Relaxed structures: WMoAl10

One point defect at a time was put into WMoAl10: Al vacancy (site 3 of 5); Al vacancy (site 5 of 5). The perfect cell has 36 atoms. Its lattice was held, and the atoms relaxed.

A neutral Al vacancy (site 3 of 5) in WMoAl10 (P312), 36-atom cell, relaxed in PBE (VASP):
{"group": "R32", "cell": {"a": 8.507, "c": 26.645}, "sites": [["Al", "6c", 0, 0, 0.333], ["Al", "9d", 0, 0.3212, 0], ["Al", "9e", 0, 0.336, 0.5], ["Al", "9e", 0, 0.666, 0.5], ["Al", "18f", 0.1042, 0.8865, 0.9193], ["Al", "18f", 0.1078, 0.2206, 0.2499], ["Al", "18f", 0.1091, 0.8881, 0.5839], ["Mo", "9d", 0, 0.6502, 0], ["W", "3b", 0, 0, 0.5], ["W", "6c", 0, 0, 0.1655]]}

A neutral Al vacancy (site 5 of 5) in WMoAl10 (P312), 36-atom cell, relaxed in PBE (VASP):
{"group": "R32", "cell": {"a": 8.507, "c": 26.645}, "sites": [["Al", "6c", 0, 0, 0.3336], ["Al", "9d", 0, 0.6809, 0], ["Al", "9e", 0, 0.3318, 0.5], ["Al", "9e", 0, 0.6652, 0.5], ["Al", "18f", 0.1037, 0.2179, 0.081], ["Al", "18f", 0.107, 0.886, 0.4168], ["Al", "18f", 0.1082, 0.2209, 0.7497], ["Mo", "3b", 0, 0, 0.5], ["Mo", "6c", 0, 0, 0.1659], ["W", "9d", 0, 0.3505, 0]]}
